Crystal record: Ta2W4C3N3 (Cm)

Ta2W4C3N3 was modelled from TaW2N3 (Amm2; itself made from WN by substitution) by replacing 50% of the N by C in an ordered pattern.

We optimised the atoms and lattice with plane-wave r2SCAN in VASP, keeping the symmetry. For comparison we relaxed it with the machine-learned potential PET-OMat-S.

Computing times, on virtual CPUs of a shared Intel Xeon server
Method | k-points | One run
r2SCAN (VASP) | 8×8×4 | not given
r2SCAN (GPAW) | 8×8×4 | 7.1 min on 8 CPUs
SCAN (GPAW) | 8×8×4 | 8.7 min on 8 CPUs
PET-OMat-S | n/a | under 1 s on 1 CPU
One run is the wall time to compute the 12-atom cell from scratch, at fixed geometry with those k-points, plus any analysis of its bands, orbitals and charges, which differs between methods.

The formation energy's elemental references include diamond-cubic C. The density of states is a broadened average over interpolated bands, and can be 20% or more from the value at the Fermi level itself.

The crystal is monoclinic (Cm). Its primitive cell in fractional coordinates:
a, b, c = 4.08, 4.08, 7.751 Å; α, β, γ = 97.75°, 97.75°, 88.53°
C 0.0558 0.0558 0.2148
C 0.3917 0.3917 0.559
C 0.7243 0.7243 0.8894
N 0.5523 0.5523 0.2179
N 0.888 0.888 0.5599
N 0.2206 0.2206 0.8908
Ta 0.0842 0.5821 0.3327
Ta 0.5821 0.0842 0.3327
W 0.2484 0.7505 0.9978
W 0.7505 0.2484 0.9978
W 0.419 0.9163 0.6703
W 0.9163 0.419 0.6703

Formation energy (eV/atom): r2SCAN gives −0.572, PET-OMat-S gives −0.503
Volume per atom (Å³): r2SCAN gives 10.56, PET-OMat-S gives 10.69
Bulk modulus (GPa): PET-OMat-S gives 356
Density of states within 0.4 eV of E_F (states/eV per atom): r2SCAN gives 0.17

It has no band gap in r2SCAN, and the states at the Fermi level are mainly W d and Ta d.

At 0 K, PET-OMat-S finds no imaginary vibration in a supercell of 48 atoms. Its r2SCAN energy of mixing from TaW2N3 and TaW2C3 in the Amm2 structure is −182 meV/atom.